Computed properties of Mg2GeTiO6 (Cc)

This crystal was derived from Mg2GeSiO6 (Cc; itself made from MgSiO3 by substitution) by replacing Si by Ti.

Method
VASP relaxed the cell in r2SCAN, with PBE PAW potentials (O, Mg, Ti_sv, Ge_d), a 520 eV cutoff, Gaussian smearing of 0.02 eV. A copy was also relaxed with PBE (VASP) and the machine-learned potential SevenNet-l3i5+D3(BJ).

Computing times, on virtual CPUs of a shared server
Method | k-points | One run
r2SCAN (VASP) | 3×3×4 | not given
r2SCAN (GPAW) | 3×3×4 | 20 min on 8 CPUs
PBE (VASP) | 3×3×4 | not given
MS2 (GPAW) | 3×3×4 | 18 min on 8 CPUs
SevenNet-l3i5+D3(BJ) | n/a | 3 s on 1 CPU
One run is the wall time to compute the 20-atom cell from scratch, at fixed geometry with those k-points, plus any analysis of its bands, orbitals and charges, which differs between methods.

Structure
{"space_group": "Cc (No. 9)", "abc_angstrom": [10.703, 8.872, 5.549], "angles": [90, 113.84, 90], "sites": [["O", "4a", 0.3608, 0.0632, 0.1717], ["O", "4a", 0.3797, 0.742, 0.324], ["O", "4a", 0.1156, 0.2446, 0.1533], ["O", "4a", 0.148, 0.5489, 0.3517], ["O", "4a", 0.1066, 0.0926, 0.658], ["O", "4a", 0.3876, 0.4081, 0.3346], ["Mg", "4a", 0.4998, 0.2438, 0.2511], ["Mg", "4a", 0.4998, 0.5933, 0.2454], ["Ti", "4a", 0.2927, 0.0904, 0.8116], ["Ge", "4a", 0.2094, 0.4078, 0.1986]]}

Properties
Property | Method and value
Band gap (eV) | r2SCAN gives 4.28, PBE gives 3.48
Formation energy (eV/atom) | r2SCAN gives −2.762, PBE gives −2.521, SevenNet-l3i5+D3(BJ) gives −2.550
Volume per atom (Å³) | r2SCAN gives 12.05, PBE gives 12.49, SevenNet-l3i5+D3(BJ) gives 12.20
Bulk modulus (GPa) | SevenNet-l3i5+D3(BJ) gives 102

In r2SCAN the gap is nearly direct; the valence edge is mainly O p; the conduction edge is mainly Ti d.

Stability
At 0 K, SevenNet-l3i5+D3(BJ) finds no imaginary vibration at the zone centre.